Computed properties of LaZr3 (P-6m2)

This crystal was built from YZr3 (P-6m2) by replacing Y by La.

Method
We optimised the atoms and lattice with plane-wave r2SCAN in our DFT code, keeping the symmetry. For comparison we relaxed it with the hybrid HSE06 (our DFT code).

Computing times, on virtual CPUs of a shared AMD EPYC server
Method | k-points | One run
r2SCAN (our DFT code) | 13×13×4 | 48 s on 1 CPU
mBEEF (VASP) | 13×13×4 | not given
r2SCAN+SOC (our DFT code) | 13×13×4 | 86 s on 1 CPU
HSE06 (our DFT code) | 11×11×3 | 68 s on 4 CPUs
HISS+SOC (our DFT code) | 11×11×3 | 90 s on 16 CPUs
One run is the wall time to compute the 4-atom cell from scratch, at fixed geometry with those k-points, plus any analysis of its bands, orbitals and charges, which differs between methods.

The plasma energy is the unscreened one, from the bands' slopes on the Fermi surface, which was sampled on a fine grid of its own, and not on the k-mesh. It is not the plasmon's energy, which is shifted by transitions between bands. Among metals that have been measured, Drude fits to optical data mostly come within 10% of such values for simple and noble metals. They are up to about 40% lower for transition metals and their compounds, and lower still for strongly correlated ones. The mean over directions is a root mean square. The product ρλ of resistivity and mean free path follows from the Fermi surface alone, which was sampled on a fine grid of its own, and not on the k-mesh. It assumes one mean free path λ for all electrons, and gives neither ρ nor λ by itself. The smaller it is, the less resistivity a thin film's or wire's surfaces add. As a guide to real films it is rough: among metals that have been measured, fits to resistivity against thickness match it for some, and are larger for most, at times tenfold. The mean over directions is a harmonic one, and can be far from the value in any one direction: here the values in the basal plane and along c differ by a factor of up to 1.5. HSE06 tends to make a metal's bands too wide and its moments too large, so a GGA is often nearer to measurement.

Structure
Hexagonal, P-6m2 (No. 187), with a = 3.309 Å, c = 10.927 Å
La 1e (2/3, 1/3, 0)
Zr 1f (2/3, 1/3, 1/2), 2g (0, 0, 0.2708)

Stability
At 0 K, PBEsol in our DFT code finds an imaginary vibration in a supercell of 200 atoms, which may only come from too few k-points, though HSE06 finds no imaginary vibration at the zone centre. In r2SCAN it is unstable against its elements.

Properties
Formation energy (eV/atom): r2SCAN gives 0.119, HSE06 gives 0.144
Volume per atom (Å³): r2SCAN gives 25.91, HSE06 gives 26.12
Drude plasma energy (mean over directions), in eV: r2SCAN gives 3.53
Resistivity times mean free path, ρλ (mean over directions), in 10⁻¹⁶ Ω m²: r2SCAN gives 15.4

It has no band gap in r2SCAN. It has none in HSE06 or HISS+SOC either.